Relaxed structures: InGaZnO4

In InGaZnO4, one Zn atom in 4 was replaced by Ge or Tl. All runs used one cell of 28 atoms, in which the atoms and the lattice relaxed.

InGaZnO4 (R3m), relaxed in SOGGA (VASP):
{"group": "R3m", "cell": {"a": 3.312, "c": 25.74}, "sites": [["Ga", "3a", 0, 0, 0.4312], ["In", "3a", 0, 0, 0.2153], ["O", "3a", 0, 0, 0.0973], ["O", "3a", 0, 0, 0.3548], ["O", "3a", 0, 0, 0.5071], ["O", "3a", 0, 0, 0.9232], ["Zn", "3a", 0, 0, 0.9997]]}

Ge substituting for Zn in InGaZnO4 (R3m), 1 in 4, relaxed in r2SCAN (our DFT code):
{"group": "R3m", "cell": {"a": 6.641, "c": 26.26}, "sites": [["Ga", "3a", 0, 0, 0.9316], ["Ga", "9b", 0.0031, 0.5015, 0.9331], ["Ge", "3a", 0, 0, 0.503], ["In", "3a", 0, 0, 0.7174], ["In", "9b", 0.0011, 0.5006, 0.7131], ["O", "3a", 0, 0, 0.0073], ["O", "3a", 0, 0, 0.4143], ["O", "3a", 0, 0, 0.5905], ["O", "3a", 0, 0, 0.8555], ["O", "9b", 0.0029, 0.5015, 0.5997], ["O", "9b", 0.0156, 0.5078, 0.8581], ["O", "9b", 0.1677, 0.3354, 0.7565], ["O", "9b", 0.173, 0.3459, 0.3393], ["Zn", "9b", 0.0007, 0.5004, 0.4984]]}

Ge substituting for Zn in InGaZnO4 (R3m), 1 in 4, relaxed in PBEsol (our DFT code):
{"group": "R3m", "cell": {"a": 6.653, "c": 26.164}, "sites": [["Ga", "3a", 0, 0, 0.9314], ["Ga", "9b", 0.0026, 0.5013, 0.9329], ["Ge", "3a", 0, 0, 0.5012], ["In", "3a", 0, 0, 0.7172], ["In", "9b", 0.0014, 0.5007, 0.7136], ["O", "3a", 0, 0, 0.0073], ["O", "3a", 0, 0, 0.4179], ["O", "3a", 0, 0, 0.5918], ["O", "3a", 0, 0, 0.855], ["O", "9b", 0.0022, 0.5011, 0.599], ["O", "9b", 0.0131, 0.5066, 0.857], ["O", "9b", 0.1675, 0.3351, 0.7565], ["O", "9b", 0.1709, 0.3418, 0.3399], ["Zn", "9b", 0.0014, 0.5007, 0.4986]]}

Ge substituting for Zn in InGaZnO4 (R3m), 1 in 4, relaxed in SOGGA (VASP):
{"group": "R3m", "cell": {"a": 6.645, "c": 26.144}, "sites": [["Ga", "3a", 0, 0, 0.9314], ["Ga", "9b", 0.0025, 0.5012, 0.9329], ["Ge", "3a", 0, 0, 0.5009], ["In", "3a", 0, 0, 0.7172], ["In", "9b", 0.0014, 0.5007, 0.7136], ["O", "3a", 0, 0, 0.0072], ["O", "3a", 0, 0, 0.4184], ["O", "3a", 0, 0, 0.5921], ["O", "3a", 0, 0, 0.8551], ["O", "9b", 0.002, 0.501, 0.5989], ["O", "9b", 0.0116, 0.5058, 0.857], ["O", "9b", 0.1676, 0.3352, 0.7565], ["O", "9b", 0.1707, 0.3414, 0.34], ["Zn", "9b", 0.0015, 0.5008, 0.4986]]}

Ge substituting for Zn in InGaZnO4 (R3m), 1 in 4, relaxed in r2SCAN+SOC (our DFT code):
{"group": "R3m", "cell": {"a": 6.641, "c": 26.26}, "sites": [["Ga", "3a", 0, 0, 0.0684], ["Ga", "9b", 0.1682, 0.3365, 0.4002], ["Ge", "3a", 0, 0, 0.4969], ["In", "3a", 0, 0, 0.2826], ["In", "9b", 0.1672, 0.3345, 0.6203], ["O", "3a", 0, 0, 0.1445], ["O", "3a", 0, 0, 0.4095], ["O", "3a", 0, 0, 0.5858], ["O", "3a", 0, 0, 0.9927], ["O", "9b", 0.0021, 0.5011, 0.5768], ["O", "9b", 0.0127, 0.5063, 0.994], ["O", "9b", 0.1681, 0.3363, 0.7336], ["O", "9b", 0.1745, 0.3491, 0.4752], ["Zn", "9b", 0.167, 0.3341, 0.8349]]}

Tl substituting for Zn in InGaZnO4 (R3m), 1 in 4, relaxed in r2SCAN (our DFT code):
{"group": "R3m", "cell": {"a": 6.669, "c": 26.395}, "sites": [["Ga", "3a", 0, 0, 0.0688], ["Ga", "9b", 0.168, 0.336, 0.4], ["In", "3a", 0, 0, 0.2832], ["In", "9b", 0.1687, 0.3373, 0.6213], ["O", "3a", 0, 0, 0.1446], ["O", "3a", 0, 0, 0.4049], ["O", "3a", 0, 0, 0.586], ["O", "3a", 0, 0, 0.9929], ["O", "9b", 0.0021, 0.501, 0.5772], ["O", "9b", 0.0084, 0.5042, 0.9933], ["O", "9b", 0.1686, 0.3371, 0.7326], ["O", "9b", 0.1817, 0.3634, 0.4746], ["Tl", "3a", 0, 0, 0.5025], ["Zn", "9b", 0.1674, 0.3349, 0.8353]]}

Tl substituting for Zn in InGaZnO4 (R3m), 1 in 4, relaxed in PBEsol (our DFT code):
{"group": "R3m", "cell": {"a": 6.68, "c": 26.361}, "sites": [["Ga", "3a", 0, 0, 0.0689], ["Ga", "9b", 0.1681, 0.3363, 0.4], ["In", "3a", 0, 0, 0.283], ["In", "9b", 0.1687, 0.3374, 0.621], ["O", "3a", 0, 0, 0.1449], ["O", "3a", 0, 0, 0.4052], ["O", "3a", 0, 0, 0.5851], ["O", "3a", 0, 0, 0.9929], ["O", "9b", 0.002, 0.501, 0.5771], ["O", "9b", 0.0076, 0.5038, 0.993], ["O", "9b", 0.1684, 0.3368, 0.733], ["O", "9b", 0.1813, 0.3626, 0.4751], ["Tl", "3a", 0, 0, 0.502], ["Zn", "9b", 0.1678, 0.3355, 0.8354]]}

Tl substituting for Zn in InGaZnO4 (R3m), 1 in 4, relaxed in SOGGA (VASP):
{"group": "R3m", "cell": {"a": 6.673, "c": 26.342}, "sites": [["Ga", "3a", 0, 0, 0.9311], ["Ga", "9b", 0.0029, 0.5015, 0.9334], ["In", "3a", 0, 0, 0.7169], ["In", "9b", 0.004, 0.502, 0.7123], ["O", "3a", 0, 0, 0.007], ["O", "3a", 0, 0, 0.4151], ["O", "3a", 0, 0, 0.5948], ["O", "3a", 0, 0, 0.8552], ["O", "9b", 0.0034, 0.5017, 0.6004], ["O", "9b", 0.0287, 0.5144, 0.8583], ["O", "9b", 0.1677, 0.3355, 0.7562], ["O", "9b", 0.1705, 0.3409, 0.3403], ["Tl", "3a", 0, 0, 0.498], ["Zn", "9b", 0.0024, 0.5012, 0.4979]]}

Tl substituting for Zn in InGaZnO4 (R3m), 1 in 4, relaxed in r2SCAN+SOC (our DFT code):
{"group": "R3m", "cell": {"a": 6.668, "c": 26.395}, "sites": [["Ga", "3a", 0, 0, 0.0688], ["Ga", "9b", 0.168, 0.336, 0.4], ["In", "3a", 0, 0, 0.2832], ["In", "9b", 0.1687, 0.3373, 0.6212], ["O", "3a", 0, 0, 0.1446], ["O", "3a", 0, 0, 0.4048], ["O", "3a", 0, 0, 0.5858], ["O", "3a", 0, 0, 0.9929], ["O", "9b", 0.002, 0.501, 0.5772], ["O", "9b", 0.0081, 0.5041, 0.9932], ["O", "9b", 0.1685, 0.337, 0.7327], ["O", "9b", 0.1813, 0.3627, 0.4746], ["Tl", "3a", 0, 0, 0.5025], ["Zn", "9b", 0.1675, 0.335, 0.8354]]}
